Relaxed structures: Ge3C4

In Ge3C4, every Ge atom was replaced by Si or Sn. Each began in the structure of Ge3C4, and the atoms and the lattice relaxed within its symmetry.

Ge3C4 (C2/m), unstable to distortion according to a learned potential, relaxed in r2SCAN (VASP):
{"group": "C2/m", "cell": {"a": 13.775, "b": 3.144, "c": 7.818, "beta": 112.53}, "sites": [["C", "4i", 0.0021, 0, 0.601], ["C", "4i", 0.0554, 0.5, 0.0801], ["C", "4i", 0.2213, 0.5, 0.5185], ["C", "4i", 0.2222, 0.5, 0.7165], ["Ge", "4i", 0.0678, 0.5, 0.3436], ["Ge", "4i", 0.1397, 0, 0.0719], ["Ge", "4i", 0.151, 0, 0.7694]]}

Ge3C4 (C2/m), unstable to distortion according to a learned potential, relaxed in PBEsol (GPAW):
{"group": "C2/m", "cell": {"a": 13.789, "b": 3.14, "c": 7.824, "beta": 112.53}, "sites": [["C", "4i", 0.0019, 0, 0.5997], ["C", "4i", 0.0546, 0.5, 0.0789], ["C", "4i", 0.2222, 0.5, 0.5184], ["C", "4i", 0.2223, 0.5, 0.7142], ["Ge", "4i", 0.0682, 0.5, 0.3435], ["Ge", "4i", 0.14, 0, 0.0722], ["Ge", "4i", 0.1512, 0, 0.7691]]}

Si3C4 (C2/m), relaxed in r2SCAN (VASP):
{"group": "C2/m", "cell": {"a": 13.218, "b": 3.015, "c": 7.598, "beta": 112.77}, "sites": [["C", "4i", 0.0007, 0, 0.6063], ["C", "4i", 0.0592, 0.5, 0.0863], ["C", "4i", 0.2195, 0.5, 0.5158], ["C", "4i", 0.2198, 0.5, 0.7227], ["Si", "4i", 0.0682, 0.5, 0.3426], ["Si", "4i", 0.1412, 0, 0.0746], ["Si", "4i", 0.1493, 0, 0.7714]]}

Si3C4 (C2/m), relaxed in PBEsol (GPAW):
{"group": "C2/m", "cell": {"a": 13.232, "b": 3.011, "c": 7.606, "beta": 112.79}, "sites": [["C", "4i", 0.0006, 0, 0.6046], ["C", "4i", 0.0581, 0.5, 0.0848], ["C", "4i", 0.2199, 0.5, 0.7199], ["C", "4i", 0.2204, 0.5, 0.5157], ["Si", "4i", 0.0685, 0.5, 0.3423], ["Si", "4i", 0.1416, 0, 0.075], ["Si", "4i", 0.1496, 0, 0.7712]]}

Sn3C4 (C2/m), unstable to distortion according to a learned potential, relaxed in PBEsol (GPAW):
{"group": "C2/m", "cell": {"a": 15.0, "b": 3.431, "c": 8.533, "beta": 112.49}, "sites": [["C", "4i", 0.0026, 0, 0.5907], ["C", "4i", 0.0486, 0.5, 0.0727], ["C", "4i", 0.224, 0.5, 0.6955], ["C", "4i", 0.2243, 0.5, 0.519], ["Sn", "4i", 0.068, 0.5, 0.3437], ["Sn", "4i", 0.1392, 0, 0.0768], ["Sn", "4i", 0.1539, 0, 0.7586]]}

Si3C4 (C2/m), held on the lattice of Ge3C4, relaxed in r2SCAN (VASP):
{"group": "C2/m", "cell": {"a": 13.774, "b": 3.144, "c": 7.818, "beta": 112.52}, "sites": [["C", "4i", 0.0018, 0, 0.6066], ["C", "4i", 0.0593, 0.5, 0.0865], ["C", "4i", 0.2184, 0.5, 0.5174], ["C", "4i", 0.2203, 0.5, 0.7236], ["Si", "4i", 0.0671, 0.5, 0.3433], ["Si", "4i", 0.1401, 0, 0.0751], ["Si", "4i", 0.1494, 0, 0.77]]}

Si3C4 (C2/m), held on the lattice of Ge3C4, relaxed in PBEsol (GPAW):
{"group": "C2/m", "cell": {"a": 13.788, "b": 3.14, "c": 7.824, "beta": 112.53}, "sites": [["C", "4i", 0.0018, 0, 0.6049], ["C", "4i", 0.0579, 0.5, 0.0846], ["C", "4i", 0.2194, 0.5, 0.5174], ["C", "4i", 0.2207, 0.5, 0.721], ["Si", "4i", 0.0672, 0.5, 0.343], ["Si", "4i", 0.1402, 0, 0.0754], ["Si", "4i", 0.1499, 0, 0.7696]]}
